Fe3Pd2 (P4/mmm)

Fe3Pd2 was modelled from Fe3Ni2 (P4/mmm) by replacing Ni by Pd.

How was it computed?
VASP relaxed the cell in PBE, with PBE PAW potentials (Fe, Pd), a 450 eV cutoff, Gaussian smearing of 0.1 eV. A copy was also relaxed with the machine-learned potential SevenNet-l3i5.

Computing times, on virtual CPUs of a shared server
Method | k-points | One run
PBE (VASP) | 13×13×2 | 2.9 min on 16 CPUs
SevenNet-l3i5 | n/a | under 1 s on 1 CPU
One run is the wall time to compute the 10-atom cell from scratch, at fixed geometry with those k-points, plus any analysis of its bands, orbitals and charges, which differs between methods.

The density of states is a broadened average over interpolated bands, and can be 20% or more from the value at the Fermi level itself. The spins were started parallel, and another order may lie lower.

Where are the atoms?
The crystal is tetragonal (P4/mmm). Its primitive cell in JSON:
{"lattice_angstrom": [[0.0, 0.0, 2.7392], [-2.7392, 0.0, 0.0], [0.0, -17.9319, 0.0]], "species": ["Fe", "Fe", "Fe", "Fe", "Fe", "Fe", "Pd", "Pd", "Pd", "Pd"], "fractional": [[0.0, 0.0, 0.9144], [0.0, 0.0, 0.0856], [0.0, 0.0, 0.2924], [0.0, 0.0, 0.5], [0.0, 0.0, 0.7076], [0.5, 0.5, 0.0], [0.5, 0.5, 0.1879], [0.5, 0.5, 0.3961], [0.5, 0.5, 0.6039], [0.5, 0.5, 0.8121]]}

What is known of its stability?
At 0 K, SevenNet-l3i5 finds no imaginary vibration at the zone centre.

What does the calculation predict?
Property | Method and value
Formation energy (eV/atom) | PBE gives −0.025, SevenNet-l3i5 gives −0.109
Spin moment per atom (μB) | PBE gives 1.83
Volume per atom (Å³) | PBE gives 13.45, SevenNet-l3i5 gives 13.49
Bulk modulus (GPa) | SevenNet-l3i5 gives 197
Density of states at E_F (states/eV per atom) | PBE gives 0.75

It has no band gap in PBE, and the states at the Fermi level are mainly Fe d. The force field EAM has no result, as it relaxes the crystal to another structure.